Relaxed structures: Sc2InAlC

In Sc2InAlC, every Sc atom was replaced by Ti, Zr or Hf. Each began in the structure of Sc2InAlC, and the atoms and the lattice relaxed within its symmetry.

Sc2InAlC (P4/mmm), relaxed in LDA (GPAW):
{"group": "P4/mmm", "cell": {"a": 4.508, "c": 3.96}, "sites": [["Al", "1c", 0.5, 0.5, 0], ["C", "1d", 0.5, 0.5, 0.5], ["In", "1a", 0, 0, 0], ["Sc", "2e", 0, 0.5, 0.5]]}

Sc2InAlC (P4/mmm), relaxed in rMS-RPBEl (VASP):
{"group": "P4/mmm", "cell": {"a": 4.646, "c": 4.028}, "sites": [["Al", "1c", 0.5, 0.5, 0], ["C", "1d", 0.5, 0.5, 0.5], ["In", "1a", 0, 0, 0], ["Sc", "2e", 0, 0.5, 0.5]]}

Ti2InAlC (P4/mmm), relaxed in PBEsol (our DFT code):
{"group": "P4/mmm", "cell": {"a": 4.253, "c": 4.009}, "sites": [["Al", "1c", 0.5, 0.5, 0], ["C", "1d", 0.5, 0.5, 0.5], ["In", "1a", 0, 0, 0], ["Ti", "2e", 0, 0.5, 0.5]]}

Ti2InAlC (P4/mmm), relaxed in LDA (GPAW):
{"group": "P4/mmm", "cell": {"a": 4.219, "c": 3.957}, "sites": [["Al", "1c", 0.5, 0.5, 0], ["C", "1d", 0.5, 0.5, 0.5], ["In", "1a", 0, 0, 0], ["Ti", "2e", 0, 0.5, 0.5]]}

Ti2InAlC (P4/mmm), relaxed in rMS-RPBEl (VASP):
{"group": "P4/mmm", "cell": {"a": 4.305, "c": 4.039}, "sites": [["Al", "1c", 0.5, 0.5, 0], ["C", "1d", 0.5, 0.5, 0.5], ["In", "1a", 0, 0, 0], ["Ti", "2e", 0, 0.5, 0.5]]}

Zr2InAlC (P4/mmm), unstable to distortion according to a learned potential, relaxed in PBEsol (our DFT code):
{"group": "P4/mmm", "cell": {"a": 4.598, "c": 4.023}, "sites": [["Al", "1c", 0.5, 0.5, 0], ["C", "1d", 0.5, 0.5, 0.5], ["In", "1a", 0, 0, 0], ["Zr", "2e", 0, 0.5, 0.5]]}

Zr2InAlC (P4/mmm), unstable to distortion according to a learned potential, relaxed in LDA (GPAW):
{"group": "P4/mmm", "cell": {"a": 4.559, "c": 3.976}, "sites": [["Al", "1c", 0.5, 0.5, 0], ["C", "1d", 0.5, 0.5, 0.5], ["In", "1a", 0, 0, 0], ["Zr", "2e", 0, 0.5, 0.5]]}

Zr2InAlC (P4/mmm), unstable to distortion according to a learned potential, relaxed in rMS-RPBEl (VASP):
{"group": "P4/mmm", "cell": {"a": 4.643, "c": 4.055}, "sites": [["Al", "1c", 0.5, 0.5, 0], ["C", "1d", 0.5, 0.5, 0.5], ["In", "1a", 0, 0, 0], ["Zr", "2e", 0, 0.5, 0.5]]}

Hf2InAlC (P4/mmm), unstable to distortion according to a learned potential, relaxed in PBEsol (our DFT code):
{"group": "P4/mmm", "cell": {"a": 4.531, "c": 4.036}, "sites": [["Al", "1c", 0.5, 0.5, 0], ["C", "1d", 0.5, 0.5, 0.5], ["Hf", "2e", 0, 0.5, 0.5], ["In", "1a", 0, 0, 0]]}

Hf2InAlC (P4/mmm), unstable to distortion according to a learned potential, relaxed in LDA (GPAW):
{"group": "P4/mmm", "cell": {"a": 4.5, "c": 3.985}, "sites": [["Al", "1c", 0.5, 0.5, 0], ["C", "1d", 0.5, 0.5, 0.5], ["Hf", "2e", 0, 0.5, 0.5], ["In", "1a", 0, 0, 0]]}

Hf2InAlC (P4/mmm), unstable to distortion according to a learned potential, relaxed in rMS-RPBEl (VASP):
{"group": "P4/mmm", "cell": {"a": 4.556, "c": 4.069}, "sites": [["Al", "1c", 0.5, 0.5, 0], ["C", "1d", 0.5, 0.5, 0.5], ["Hf", "2e", 0, 0.5, 0.5], ["In", "1a", 0, 0, 0]]}

Ti2InAlC (P4/mmm), held on the lattice of Sc2InAlC, relaxed in r2SCAN (our DFT code):
{"group": "P4/mmm", "cell": {"a": 4.609, "c": 4.003}, "sites": [["Al", "1c", 0.5, 0.5, 0], ["C", "1d", 0.5, 0.5, 0.5], ["In", "1a", 0, 0, 0], ["Ti", "2e", 0, 0.5, 0.5]]}

Ti2InAlC (P4/mmm), held on the lattice of Sc2InAlC, relaxed in PBEsol (our DFT code):
{"group": "P4/mmm", "cell": {"a": 4.559, "c": 4.002}, "sites": [["Al", "1c", 0.5, 0.5, 0], ["C", "1d", 0.5, 0.5, 0.5], ["In", "1a", 0, 0, 0], ["Ti", "2e", 0, 0.5, 0.5]]}

Ti2InAlC (P4/mmm), held on the lattice of Sc2InAlC, relaxed in LDA (GPAW):
{"group": "P4/mmm", "cell": {"a": 4.508, "c": 3.96}, "sites": [["Al", "1c", 0.5, 0.5, 0], ["C", "1d", 0.5, 0.5, 0.5], ["In", "1a", 0, 0, 0], ["Ti", "2e", 0, 0.5, 0.5]]}

Ti2InAlC (P4/mmm), held on the lattice of Sc2InAlC, relaxed in rMS-RPBEl (VASP):
{"group": "P4/mmm", "cell": {"a": 4.646, "c": 4.028}, "sites": [["Al", "1c", 0.5, 0.5, 0], ["C", "1d", 0.5, 0.5, 0.5], ["In", "1a", 0, 0, 0], ["Ti", "2e", 0, 0.5, 0.5]]}
